Relaxed structures: LaFePtGe2

Biaxial strain was applied to LaFePtGe2 in the (001) plane. Positive strain is tensile. The atoms and the rest of the lattice relaxed, so that the only stress is the imposed one.

LaFePtGe2 (I-4m2), -3% biaxial strain in the (001) plane, spin-polarized, relaxed in PBE (GPAW):
{"group": "I-4m2", "cell": {"a": 4.192, "c": 10.627}, "sites": [["Fe", "2d", 0, 0.5, 0.75], ["Ge", "4e", 0, 0, 0.3753], ["La", "2a", 0, 0, 0], ["Pt", "2c", 0, 0.5, 0.25]]}

LaFePtGe2 (I-4m2), -1.5% biaxial strain in the (001) plane, spin-polarized, relaxed in PBE (GPAW):
{"group": "I-4m2", "cell": {"a": 4.257, "c": 10.421}, "sites": [["Fe", "2d", 0, 0.5, 0.75], ["Ge", "4e", 0, 0, 0.3732], ["La", "2a", 0, 0, 0], ["Pt", "2c", 0, 0.5, 0.25]]}

LaFePtGe2 (I-4m2), +1.5% biaxial strain in the (001) plane, spin-polarized, relaxed in PBE (GPAW):
{"group": "I-4m2", "cell": {"a": 4.386, "c": 10.088}, "sites": [["Fe", "2d", 0, 0.5, 0.75], ["Ge", "4e", 0, 0, 0.3695], ["La", "2a", 0, 0, 0], ["Pt", "2c", 0, 0.5, 0.25]]}

LaFePtGe2 (I-4m2), +3% biaxial strain in the (001) plane, spin-polarized, relaxed in PBE (GPAW):
{"group": "I-4m2", "cell": {"a": 4.451, "c": 9.952}, "sites": [["Fe", "2d", 0, 0.5, 0.75], ["Ge", "4e", 0, 0, 0.3677], ["La", "2a", 0, 0, 0], ["Pt", "2c", 0, 0.5, 0.25]]}

LaFePtGe2 (I-4m2), +3% biaxial strain in the (001) plane, other dimensions held, spin-polarized, relaxed in PBE (GPAW):
{"group": "I-4m2", "cell": {"a": 4.451, "c": 10.245}, "sites": [["Fe", "2d", 0, 0.5, 0.75], ["Ge", "4e", 0, 0, 0.3674], ["La", "2a", 0, 0, 0], ["Pt", "2c", 0, 0.5, 0.25]]}
